Relaxed structures: CuAuAl2Se4

In CuAuAl2Se4 at 2 GPa, every Se atom was replaced by S or Te. Each began in the structure of CuAuAl2Se4, and the atoms and the lattice relaxed at 2 GPa within its symmetry.

CuAuAl2Se4 (I-4), at 2 GPa, relaxed in PBEsol (GPAW):
{"group": "I-4", "cell": {"a": 5.647, "c": 11.07}, "sites": [["Al", "2b", 0, 0, 0.5], ["Al", "2d", 0, 0.5, 0.75], ["Au", "2c", 0, 0.5, 0.25], ["Cu", "2a", 0, 0, 0], ["Se", "8g", 0.2355, 0.2617, 0.8817]]}

CuAuAl2S4 (I-4), at 2 GPa, relaxed in HSE06 (VASP):
{"group": "I-4", "cell": {"a": 5.421, "c": 10.466}, "sites": [["Al", "2b", 0, 0, 0.5], ["Al", "2d", 0, 0.5, 0.75], ["Au", "2c", 0, 0.5, 0.25], ["Cu", "2a", 0, 0, 0], ["S", "8g", 0.2255, 0.7369, 0.6187]]}

CuAuAl2S4 (I-4), at 2 GPa, relaxed in PBEsol (GPAW):
{"group": "I-4", "cell": {"a": 5.363, "c": 10.529}, "sites": [["Al", "2b", 0, 0, 0.5], ["Al", "2d", 0, 0.5, 0.75], ["Au", "2c", 0, 0.5, 0.25], ["Cu", "2a", 0, 0, 0], ["S", "8g", 0.2324, 0.7342, 0.6176]]}

CuAuAl2S4 (I-4), at 2 GPa, relaxed in r2SCAN (VASP):
{"group": "I-4", "cell": {"a": 5.395, "c": 10.483}, "sites": [["Al", "2b", 0, 0, 0.5], ["Al", "2d", 0, 0.5, 0.75], ["Au", "2c", 0, 0.5, 0.25], ["Cu", "2a", 0, 0, 0], ["S", "8g", 0.2278, 0.7348, 0.6178]]}

CuAuAl2Te4 (I-4), at 2 GPa, relaxed in HSE06 (VASP):
{"group": "I-4", "cell": {"a": 6.087, "c": 11.984}, "sites": [["Al", "2b", 0, 0, 0.5], ["Al", "2d", 0, 0.5, 0.75], ["Au", "2c", 0, 0.5, 0.25], ["Cu", "2a", 0, 0, 0], ["Te", "8g", 0.24, 0.2546, 0.8795]]}

CuAuAl2Te4 (I-4), at 2 GPa, relaxed in PBEsol (GPAW):
{"group": "I-4", "cell": {"a": 6.035, "c": 11.969}, "sites": [["Al", "2b", 0, 0, 0.5], ["Al", "2d", 0, 0.5, 0.75], ["Au", "2c", 0, 0.5, 0.25], ["Cu", "2a", 0, 0, 0], ["Te", "8g", 0.2382, 0.2487, 0.8802]]}

CuAuAl2Te4 (I-4), at 2 GPa, relaxed in r2SCAN (VASP):
{"group": "I-4", "cell": {"a": 6.077, "c": 12.004}, "sites": [["Al", "2b", 0, 0, 0.5], ["Al", "2d", 0, 0.5, 0.75], ["Au", "2c", 0, 0.5, 0.25], ["Cu", "2a", 0, 0, 0], ["Te", "8g", 0.2386, 0.2523, 0.88]]}
